Relaxed structures: ZrPt3Se5Te3

In ZrPt3Se5Te3, every Pt atom was replaced by Ti, Mo or Sn. Each began in the structure of ZrPt3Se5Te3, and the atoms and the lattice relaxed within its symmetry.

ZrPt3Se5Te3 (P3m1), relaxed in rev-vdW-DF2 (VASP):
{"group": "P3m1", "cell": {"a": 3.881, "c": 21.809}, "sites": [["Pt", "1a", 0, 0, 0.2613], ["Pt", "1a", 0, 0, 0.498], ["Pt", "1a", 0, 0, 0.7347], ["Se", "1b", "1/3", "2/3", 0.0794], ["Se", "1b", "1/3", "2/3", 0.3178], ["Se", "1b", "1/3", "2/3", 0.5571], ["Se", "1c", "2/3", "1/3", 0.2037], ["Se", "1c", "2/3", "1/3", 0.9366], ["Te", "1b", "1/3", "2/3", 0.8024], ["Te", "1c", "2/3", "1/3", 0.4326], ["Te", "1c", "2/3", "1/3", 0.6683], ["Zr", "1a", 0, 0, 0.0082]]}

ZrSn3Se5Te3 (P3m1), held on the lattice of ZrPt3Se5Te3, relaxed in rev-vdW-DF2 (VASP):
{"group": "P3m1", "cell": {"a": 3.881, "c": 21.81}, "sites": [["Se", "1b", "1/3", "2/3", 0.0765], ["Se", "1b", "1/3", "2/3", 0.3187], ["Se", "1b", "1/3", "2/3", 0.5704], ["Se", "1c", "2/3", "1/3", 0.1783], ["Se", "1c", "2/3", "1/3", 0.9407], ["Sn", "1a", 0, 0, 0.2465], ["Sn", "1a", 0, 0, 0.4975], ["Sn", "1a", 0, 0, 0.7498], ["Te", "1b", "1/3", "2/3", 0.8306], ["Te", "1c", "2/3", "1/3", 0.4158], ["Te", "1c", "2/3", "1/3", 0.6661], ["Zr", "1a", 0, 0, 0.0089]]}
